Relaxed structures: In2GaAl3Sb6

One point defect at a time was put into In2GaAl3Sb6: Sb-on-Al antisite (site 1 of 2); Ga-on-In antisite. The perfect cell has 48 atoms. Its lattice was held, and the atoms relaxed.

In2GaAl3Sb6 (Pmm2), relaxed in HSE06:
{"group": "Pmm2", "cell": {"a": 4.445, "b": 13.339, "c": 6.286}, "sites": [["Al", "1d", 0.5, 0.5, 0.4986], ["Al", "2g", 0, 0.3383, 0.9993], ["Ga", "1a", 0, 0, 0.0015], ["In", "2h", 0.5, 0.1701, 0.5003], ["Sb", "1b", 0, 0.5, 0.7416], ["Sb", "1c", 0.5, 0, 0.2373], ["Sb", "2g", 0, 0.1683, 0.7712], ["Sb", "2h", 0.5, 0.3419, 0.2396]]}

In2GaAl3Sb6 (Pmm2), relaxed in PBEsol:
{"group": "Pmm2", "cell": {"a": 4.433, "b": 13.302, "c": 6.259}, "sites": [["Al", "1d", 0.5, 0.5, 0.4991], ["Al", "2g", 0, 0.338, 0.9994], ["Ga", "1a", 0, 0, 0.0014], ["In", "2h", 0.5, 0.1699, 0.5002], ["Sb", "1b", 0, 0.5, 0.7419], ["Sb", "1c", 0.5, 0, 0.2364], ["Sb", "2g", 0, 0.1679, 0.7713], ["Sb", "2h", 0.5, 0.3417, 0.2398]]}

In2GaAl3Sb6 (Pmm2), relaxed in r2SCAN+D4:
{"group": "Pmm2", "cell": {"a": 4.432, "b": 13.303, "c": 6.269}, "sites": [["Al", "1d", 0.5, 0.5, 0.499], ["Al", "2g", 0, 0.3381, 0.9994], ["Ga", "1a", 0, 0, 0.0012], ["In", "2h", 0.5, 0.1699, 0.5001], ["Sb", "1b", 0, 0.5, 0.7419], ["Sb", "1c", 0.5, 0, 0.2362], ["Sb", "2g", 0, 0.168, 0.7717], ["Sb", "2h", 0.5, 0.342, 0.2397]]}

A neutral Sb-on-Al antisite (site 1 of 2) in In2GaAl3Sb6 (Pmm2), 48-atom cell, relaxed in HSE06:
48
Lattice="-8.8891 0 -6.2865 8.8891 0 -6.2865 0 -13.3395 0" pbc="T T T"
Ga 0 -13.287 -12.554
Al 0 -8.857 -12.567
Sb 0 -4.544 -12.569
In -2.212 -11.056 -9.412
In 2.212 -11.056 -9.412
Al -2.251 -6.693 -9.398
Al 2.251 -6.693 -9.398
In -2.251 -2.205 -9.377
In 2.251 -2.205 -9.377
Sb -4.467 -6.692 -7.887
Sb 0 -6.669 -7.917
Sb 4.467 -6.692 -7.887
Sb -4.464 -11.1 -7.753
Sb 4.464 -11.1 -7.753
Sb 0 -11.095 -7.709
Sb -4.467 -2.227 -7.686
Sb 0 -2.248 -7.724
Sb 4.467 -2.227 -7.686
Ga -4.468 -13.312 -6.272
Ga 4.468 -13.312 -6.272
Al -4.479 -8.858 -6.3
Al 4.479 -8.858 -6.3
Al 0 -8.823 -6.295
Al -4.384 -4.516 -6.296
Al 0 -4.518 -6.297
Al 4.384 -4.516 -6.296
Ga 0 -0.008 -6.277
Sb -6.677 -13.316 -4.784
Sb -2.235 -13.331 -4.818
Sb 2.235 -13.331 -4.818
Sb 6.677 -13.316 -4.784
Sb -6.677 -8.774 -4.77
Sb -2.247 -8.803 -4.824
Sb 2.247 -8.803 -4.824
Sb 6.677 -8.774 -4.77
Sb -2.193 -4.568 -4.779
Sb 2.193 -4.568 -4.779
Sb -6.442 -4.535 -4.624
Sb 6.442 -4.535 -4.624
In -2.209 -11.07 -3.161
In 2.209 -11.07 -3.161
Al -2.258 -6.71 -3.202
Al 2.258 -6.71 -3.202
In -2.265 -2.258 -3.176
In 2.265 -2.258 -3.176
Sb 0 -6.909 -1.804
Sb 0 -2.074 -1.554
Sb 0 -11.083 -1.444

A neutral Sb-on-Al antisite (site 1 of 2) in In2GaAl3Sb6 (Pmm2), 48-atom cell, relaxed in PBEsol:
48
Lattice="-8.8661 0 -6.2586 8.8661 0 -6.2586 0 -13.3018 0" pbc="T T T"
Ga 0 -13.247 -12.501
Al 0 -8.835 -12.502
In -2.203 -11.031 -9.369
In 2.203 -11.031 -9.369
Al -2.241 -6.679 -9.353
Al 2.241 -6.679 -9.353
In -2.24 -2.192 -9.338
In 2.24 -2.192 -9.338
Sb -4.454 -6.673 -7.85
Sb 0 -6.652 -7.879
Sb 4.454 -6.673 -7.85
Sb -4.452 -11.075 -7.721
Sb 0 -11.07 -7.669
Sb 4.452 -11.075 -7.721
Sb -4.452 -2.215 -7.653
Sb 0 -2.237 -7.687
Sb 4.452 -2.215 -7.653
Al -4.466 -8.839 -6.272
Al 0 -8.801 -6.264
Al 4.466 -8.839 -6.272
Al -4.376 -4.5 -6.273
Al 0 -4.503 -6.268
Al 4.376 -4.5 -6.273
Ga -4.455 -13.274 -6.244
Ga 4.455 -13.274 -6.244
Ga 0 -0.009 -6.246
Sb -6.66 -13.277 -4.771
Sb -2.228 -13.294 -4.801
Sb 2.228 -13.294 -4.801
Sb 6.66 -13.277 -4.771
Sb -2.241 -8.779 -4.8
Sb 2.241 -8.779 -4.8
Sb -2.192 -4.55 -4.757
Sb 2.192 -4.55 -4.757
Sb -6.658 -8.754 -4.746
Sb 6.658 -8.754 -4.746
Sb -6.435 -4.522 -4.605
Sb 6.435 -4.522 -4.605
Al -2.256 -6.686 -3.185
Al 2.256 -6.686 -3.185
In -2.261 -2.249 -3.163
In 2.261 -2.249 -3.163
In -2.202 -11.041 -3.148
In 2.202 -11.041 -3.148
Sb 0 -6.89 -1.791
Sb 0 -2.063 -1.549
Sb 0 -11.052 -1.438
Sb 0 -4.532 -0.003

A neutral Sb-on-Al antisite (site 1 of 2) in In2GaAl3Sb6 (Pmm2), 48-atom cell, relaxed in r2SCAN:
48
Lattice="-8.8965 0 -6.2933 8.8965 0 -6.2933 0 -13.3517 0" pbc="T T T"
Ga 0 -13.296 -12.572
Al 0 -8.866 -12.578
In -2.214 -11.07 -9.422
In 2.214 -11.07 -9.422
Al -2.253 -6.701 -9.406
Al 2.253 -6.701 -9.406
In -2.252 -2.201 -9.387
In 2.252 -2.201 -9.387
Sb -4.472 -6.698 -7.894
Sb 0 -6.676 -7.925
Sb 4.472 -6.698 -7.894
Sb -4.469 -11.114 -7.76
Sb 4.469 -11.114 -7.76
Sb 0 -11.11 -7.715
Sb -4.47 -2.226 -7.691
Sb 0 -2.247 -7.729
Sb 4.47 -2.226 -7.691
Ga -4.473 -13.324 -6.28
Ga 4.473 -13.324 -6.28
Al -4.483 -8.869 -6.307
Al 4.483 -8.869 -6.307
Al 0 -8.834 -6.302
Al -4.39 -4.519 -6.301
Al 0 -4.521 -6.303
Al 4.39 -4.519 -6.301
Ga 0 -0.009 -6.284
Sb -6.683 -13.327 -4.797
Sb -2.237 -13.344 -4.83
Sb 2.237 -13.344 -4.83
Sb 6.683 -13.327 -4.797
Sb -6.683 -8.782 -4.774
Sb -2.25 -8.811 -4.83
Sb 2.25 -8.811 -4.83
Sb 6.683 -8.782 -4.774
Sb -2.196 -4.573 -4.783
Sb 2.196 -4.573 -4.783
Sb -6.448 -4.54 -4.625
Sb 6.448 -4.54 -4.625
In -2.21 -11.084 -3.166
In 2.21 -11.084 -3.166
Al -2.259 -6.717 -3.205
Al 2.259 -6.717 -3.205
In -2.268 -2.257 -3.181
In 2.268 -2.257 -3.181
Sb 0 -6.922 -1.807
Sb 0 -2.064 -1.558
Sb 0 -11.093 -1.444
Sb 0 -4.544 0

A neutral Sb-on-Al antisite (site 1 of 2) in In2GaAl3Sb6 (Pmm2), 48-atom cell, relaxed in r2SCAN+D4:
48
Lattice="-8.8635 0 -6.2695 8.8635 0 -6.2695 0 -13.3032 0" pbc="T T T"
Ga 0 -13.249 -12.524
Al 0 -8.834 -12.529
Sb 0 -4.533 -12.538
In -2.205 -11.028 -9.386
In 2.205 -11.028 -9.386
Al -2.244 -6.675 -9.37
Al 2.244 -6.675 -9.37
In -2.244 -2.191 -9.352
In 2.244 -2.191 -9.352
Sb -4.456 -6.674 -7.864
Sb 0 -6.652 -7.895
Sb 4.456 -6.674 -7.864
Sb -4.453 -11.074 -7.731
Sb 0 -11.07 -7.683
Sb 4.453 -11.074 -7.731
Sb -4.454 -2.217 -7.66
Sb 0 -2.24 -7.7
Sb 4.454 -2.217 -7.66
Ga -4.457 -13.275 -6.256
Ga 4.457 -13.275 -6.256
Al -4.468 -8.838 -6.284
Al 0 -8.802 -6.277
Al 4.468 -8.838 -6.284
Al -4.373 -4.502 -6.279
Al 0 -4.504 -6.28
Al 4.373 -4.502 -6.279
Ga 0 -0.011 -6.26
Sb -6.659 -13.276 -4.778
Sb -2.229 -13.297 -4.812
Sb 2.229 -13.297 -4.812
Sb 6.659 -13.276 -4.778
Sb -2.243 -8.779 -4.814
Sb 2.243 -8.779 -4.814
Sb -6.658 -8.748 -4.755
Sb 6.658 -8.748 -4.755
Sb -2.187 -4.557 -4.766
Sb 2.187 -4.557 -4.766
Sb -6.421 -4.521 -4.606
Sb 6.421 -4.521 -4.606
In -2.2 -11.043 -3.156
In 2.2 -11.043 -3.156
Al -2.252 -6.692 -3.192
Al 2.252 -6.692 -3.192
In -2.26 -2.251 -3.169
In 2.26 -2.251 -3.169
Sb 0 -6.903 -1.804
Sb 0 -2.059 -1.55
Sb 0 -11.054 -1.437

A neutral Ga-on-In antisite in In2GaAl3Sb6 (Pmm2), 48-atom cell, relaxed in HSE06:
48
Lattice="-8.8891 0 -6.2865 8.8891 0 -6.2865 0 -13.3395 0" pbc="T T T"
Al -0.004 -8.829 -12.567
Al 0.013 -4.493 -12.549
Ga 0.014 -0.024 -12.532
Sb 2.222 -4.458 -10.986
In -2.244 -11.09 -9.426
In 2.222 -11.085 -9.433
Al -2.239 -6.655 -9.439
Al 2.222 -6.645 -9.437
In -2.2 -2.269 -9.432
Ga 2.222 -2.263 -9.424
Sb -4.455 -6.658 -7.889
Sb -0.006 -6.668 -7.918
Sb 4.45 -6.668 -7.918
Sb 0.097 -2.245 -7.811
Sb 4.348 -2.245 -7.811
Sb -4.457 -11.109 -7.699
Sb -0.005 -11.095 -7.735
Sb 4.45 -11.095 -7.735
Sb -4.431 -2.246 -7.726
Al -4.44 -8.829 -6.281
Al -0.004 -8.828 -6.295
Al 4.449 -8.828 -6.295
Al -4.458 -4.493 -6.263
Al 0.02 -4.495 -6.321
Al 4.424 -4.495 -6.321
Ga 0.023 -0.016 -6.312
Ga 4.421 -0.016 -6.312
Ga -4.459 -0.024 -6.245
Sb -6.667 -8.771 -4.775
Sb -2.213 -8.782 -4.765
Sb 2.222 -8.779 -4.783
Sb 6.658 -8.782 -4.765
Sb 2.222 -4.56 -4.781
Sb -2.204 -4.55 -4.798
Sb 6.648 -4.55 -4.798
Sb -2.2 -0.013 -4.815
Sb 2.222 0.001 -4.796
Sb 6.645 -0.013 -4.815
Sb -6.667 -0.094 -4.716
Al -2.205 -6.655 -3.152
In -2.201 -11.09 -3.14
In 2.222 -11.068 -3.136
Al 2.222 -6.67 -3.148
In -2.245 -2.269 -3.145
In 2.222 -2.269 -3.139
Sb 0.01 -6.658 -1.602
Sb 0.013 -11.109 -1.413
Sb -0.014 -2.246 -1.44

A neutral Ga-on-In antisite in In2GaAl3Sb6 (Pmm2), 48-atom cell, relaxed in PBEsol:
48
Lattice="-8.8661 0 -6.2586 8.8661 0 -6.2586 0 -13.3018 0" pbc="T T T"
Al -0.006 -8.807 -12.51
Al 0.016 -4.477 -12.491
Ga 0.016 -0.024 -12.475
Sb 2.217 -4.437 -10.932
In -2.24 -11.065 -9.385
In 2.217 -11.055 -9.392
Al -2.235 -6.634 -9.394
Al 2.217 -6.625 -9.394
In -2.193 -2.26 -9.39
Ga 2.217 -2.251 -9.384
Sb -4.444 -6.639 -7.85
Sb -0.007 -6.649 -7.882
Sb 4.44 -6.649 -7.882
Sb 0.1 -2.232 -7.779
Sb 4.333 -2.232 -7.779
Sb -4.447 -11.085 -7.663
Sb -0.006 -11.069 -7.702
Sb 4.439 -11.069 -7.702
Sb -4.418 -2.235 -7.692
Al -4.427 -8.807 -6.252
Al -0.006 -8.806 -6.268
Al 4.439 -8.806 -6.268
Al 0.022 -4.478 -6.294
Al 4.411 -4.478 -6.294
Ga 0.025 -0.018 -6.287
Ga 4.408 -0.018 -6.287
Al -4.449 -4.477 -6.232
Ga -4.449 -0.024 -6.217
Sb 2.217 -13.3 -4.779
Sb 2.217 -8.757 -4.763
Sb -6.65 -8.748 -4.755
Sb -2.197 -4.534 -4.778
Sb 2.217 -4.546 -4.758
Sb 6.63 -4.534 -4.778
Sb -2.193 -0.015 -4.801
Sb 6.626 -0.015 -4.801
Sb -2.207 -8.76 -4.74
Sb 6.64 -8.76 -4.74
Sb -6.65 -0.094 -4.697
In -2.193 -11.065 -3.126
In 2.217 -11.039 -3.123
Al 2.217 -6.653 -3.131
Al -2.198 -6.634 -3.136
In -2.24 -2.26 -3.131
In 2.217 -2.259 -3.125
Sb 0.011 -6.639 -1.592
Sb 0.014 -11.085 -1.404
Sb -0.015 -2.235 -1.433

A neutral Ga-on-In antisite in In2GaAl3Sb6 (Pmm2), 48-atom cell, relaxed in r2SCAN:
48
Lattice="-8.8965 0 -6.2933 8.8965 0 -6.2933 0 -13.3517 0" pbc="T T T"
Al -0.005 -8.839 -12.58
Al 0.014 -4.494 -12.561
Ga 0.015 -0.025 -12.545
Sb 2.224 -4.458 -10.995
In -2.248 -11.105 -9.437
In 2.224 -11.098 -9.444
Al -2.242 -6.66 -9.448
Al 2.224 -6.65 -9.446
In -2.201 -2.268 -9.443
Ga 2.224 -2.263 -9.435
Sb -4.459 -6.664 -7.896
Sb -0.006 -6.674 -7.926
Sb 4.455 -6.674 -7.926
Sb 0.101 -2.243 -7.821
Sb 4.348 -2.243 -7.821
Sb -4.462 -11.124 -7.703
Sb -0.006 -11.108 -7.743
Sb 4.454 -11.108 -7.743
Sb -4.434 -2.245 -7.733
Al -4.444 -8.839 -6.286
Al -0.005 -8.838 -6.301
Al 4.453 -8.838 -6.301
Al -4.462 -4.494 -6.268
Al 0.022 -4.496 -6.328
Al 4.427 -4.496 -6.328
Ga -4.463 -0.025 -6.251
Ga 0.025 -0.017 -6.323
Ga 4.423 -0.017 -6.323
Sb 2.224 -13.35 -4.808
Sb -6.672 -8.778 -4.78
Sb -2.215 -8.79 -4.769
Sb 2.224 -8.787 -4.788
Sb 6.663 -8.79 -4.769
Sb -2.204 -4.554 -4.804
Sb 2.224 -4.565 -4.785
Sb 6.653 -4.554 -4.804
Sb -2.2 -0.014 -4.828
Sb 6.649 -0.014 -4.828
Sb -6.672 -0.098 -4.723
Al -2.206 -6.66 -3.155
Al 2.224 -6.677 -3.151
In -2.201 -11.105 -3.144
In 2.224 -11.081 -3.14
In -2.247 -2.268 -3.149
In 2.224 -2.267 -3.143
Sb 0.011 -6.664 -1.602
Sb 0.014 -11.124 -1.41
Sb -0.014 -2.245 -1.439

A neutral Ga-on-In antisite in In2GaAl3Sb6 (Pmm2), 48-atom cell, relaxed in r2SCAN+D4:
48
Lattice="-8.8635 0 -6.2695 8.8635 0 -6.2695 0 -13.3032 0" pbc="T T T"
Al -0.005 -8.807 -12.532
Al 0.014 -4.478 -12.513
Ga 0.015 -0.025 -12.497
Sb 2.216 -4.441 -10.952
In -2.24 -11.065 -9.402
In 2.216 -11.057 -9.41
Al -2.234 -6.636 -9.411
Al 2.216 -6.625 -9.409
In -2.193 -2.26 -9.407
Ga 2.216 -2.254 -9.4
Sb -4.443 -6.639 -7.865
Sb -0.007 -6.649 -7.896
Sb 4.438 -6.649 -7.896
Sb 0.101 -2.235 -7.792
Sb 4.331 -2.235 -7.792
Sb -4.446 -11.084 -7.673
Sb -0.006 -11.068 -7.713
Sb 4.438 -11.068 -7.713
Sb -4.417 -2.237 -7.702
Al -4.427 -8.807 -6.262
Al -0.005 -8.806 -6.278
Al 4.436 -8.806 -6.278
Al 0.021 -4.479 -6.305
Al 4.41 -4.479 -6.305
Ga 0.025 -0.017 -6.3
Ga 4.406 -0.017 -6.3
Al -4.446 -4.478 -6.243
Ga -4.447 -0.025 -6.227
Sb 2.216 -13.302 -4.79
Sb -2.206 -8.757 -4.75
Sb 2.216 -8.754 -4.771
Sb 6.638 -8.757 -4.75
Sb -6.648 -8.745 -4.763
Sb -2.196 -4.538 -4.786
Sb 2.216 -4.548 -4.768
Sb 6.628 -4.538 -4.786
Sb -2.192 -0.014 -4.811
Sb 6.623 -0.014 -4.811
Sb -6.648 -0.098 -4.704
In -2.192 -11.065 -3.132
In 2.216 -11.04 -3.129
Al 2.216 -6.652 -3.137
Al -2.197 -6.636 -3.142
In -2.239 -2.26 -3.138
In 2.216 -2.259 -3.132
Sb 0.011 -6.639 -1.595
Sb 0.014 -11.084 -1.403
Sb -0.014 -2.237 -1.433
